Relaxed structures: ZrTa4C5

One point defect at a time was put into ZrTa4C5: Ta vacancy (site 1 of 2); Ta vacancy (site 2 of 2). The perfect cell has 30 atoms. Its lattice was held, and the atoms relaxed.

ZrTa4C5 (C2/m), relaxed in PBE (VASP):
{"group": "C2/m", "cell": {"a": 5.535, "b": 3.196, "c": 13.186, "beta": 98.04}, "sites": [["C", "2a", 0, 0, 0], ["C", "4i", 0.1013, 0.5, 0.8036], ["C", "4i", 0.2027, 0, 0.6082], ["Ta", "4i", 0.0983, 0, 0.2953], ["Ta", "4i", 0.1997, 0.5, 0.0988], ["Zr", "2d", 0, 0.5, 0.5]]}

A neutral Ta vacancy (site 1 of 2) in ZrTa4C5 (C2/m), 30-atom cell, relaxed in PBE (VASP):
29
Lattice="0 5.5348 0 4.7933 2.7674 0 -1.5978 -0.9225 -13.0567" pbc="T T T"
Ta 1.596 2.769 -11.779
Ta 0 5.533 -11.779
C 1.569 0.938 -10.472
C 0.028 3.706 -10.475
C 3.195 3.657 -10.472
Ta -0.044 1.867 -9.252
Ta 1.639 4.636 -9.25
Ta 3.193 7.331 -9.252
C 0 -0.001 -7.954
C 1.597 2.767 -7.954
C 3.196 5.535 -7.941
Zr 0.004 3.692 -6.553
Zr 1.595 0.924 -6.535
Zr 3.196 3.687 -6.535
C -0.002 1.849 -5.115
C 1.598 4.612 -5.115
C 3.198 7.376 -5.115
Ta 1.586 2.776 -3.844
Ta 0.001 5.52 -3.844
Ta 3.21 5.543 -3.841
C 1.599 0.923 -2.554
C 0 3.69 -2.565
C 3.196 3.691 -2.554
Ta 0 1.916 -1.232
Ta 1.536 4.577 -1.233
Ta 3.257 7.344 -1.232
C 0 0.033 -0.019
C 1.626 2.751 -0.019
C 3.168 5.519 -0.017

A neutral Ta vacancy (site 2 of 2) in ZrTa4C5 (C2/m), 30-atom cell, relaxed in PBE (VASP):
29
Lattice="0 5.5348 0 4.7933 2.7674 0 -1.5978 -0.9225 -13.0567" pbc="T T T"
Ta 1.599 2.786 -11.775
Ta 0.017 5.526 -11.775
Ta 3.18 5.526 -11.781
C -0.004 3.688 -10.489
C 3.196 3.695 -10.488
C 1.602 6.455 -10.488
Ta 0.002 1.843 -9.2
Ta 3.195 1.848 -9.2
Ta 1.593 4.61 -9.176
C 1.599 2.771 -7.936
C 0.003 5.534 -7.936
C 3.192 5.533 -7.932
Zr -0.028 3.674 -6.477
Zr 3.198 3.723 -6.476
Zr 1.628 6.443 -6.476
C 0.072 1.804 -5.139
C 3.196 1.928 -5.139
C 1.525 4.571 -5.136
Ta 1.597 2.768 -3.884
Ta 0 5.534 -3.884
C 1.563 0.942 -2.531
C 3.195 3.65 -2.531
C 0.034 3.709 -2.533
Ta -0.057 1.877 -1.34
Ta 1.654 4.645 -1.338
Ta 3.195 7.314 -1.34
C 1.596 2.768 -0.006
C 0 5.533 -0.006
C 3.195 5.535 -0.003
